Computed properties of Ba2HfTiS6 (Fm-3m)

Ba2HfTiS6 was modelled from Ba2HfTiO6 (I4mm; itself made from BaTiO3 by substitution) by replacing O by S.

We optimised the atoms and lattice with plane-wave PBEsol in VASP, keeping the symmetry. For comparison we relaxed it with r2SCAN (our DFT code).

Computing times, on virtual CPUs of a shared Intel Xeon (Granite Rapids) server
Method | k-points | One run
PBEsol (VASP) | 6×6×6 | not given
r2SCAN (our DFT code) | 6×6×6 | 94 s on 2 CPUs
One run is the wall time to compute the 10-atom cell from scratch, at fixed geometry with those k-points, plus any analysis of its bands, orbitals and charges, which differs between methods.

A machine-learned potential finds that this structure, once disturbed, distorts and gains at least 12 meV per atom. The formation energy's elemental references include the S8 molecule.

The crystal is cubic (Fm-3m). Its primitive cell in extended XYZ format, in Å:
10
Lattice="-3.4335 3.4335 4.8556 3.4335 -3.4335 4.8556 3.4335 3.4335 -4.8556" pbc="T T T"
S 1.748 -1.748 5.205
S 1.685 1.685 0.35
S 0 0 2.733
S -1.748 1.748 5.205
S 1.748 1.748 5.205
S 0 0 7.678
Ti 0 0 0.35
Ba 0 3.433 2.777
Ba 3.433 0 2.777
Hf 0 0 5.205

Hf has 6 S at 2.47 Å; Ti has 6 S at 2.38 Å.

Band gap (eV): PBEsol gives 0.00, r2SCAN gives 0.31
Formation energy (eV/atom): PBEsol gives −1.773
Volume per atom (Å³): PBEsol gives 22.90, r2SCAN gives 23.61
Harmonic-mean electron mass (m_e): r2SCAN gives 0.253
Harmonic-mean hole mass (m_e): r2SCAN gives 0.58
Highest TO phonon at Γ (cm⁻¹): PBEsol gives 452, r2SCAN gives 453

It has no band gap in PBEsol.

At 0 K, PBEsol finds it unstable, with imaginary vibration at the zone centre (down to 105i cm⁻¹).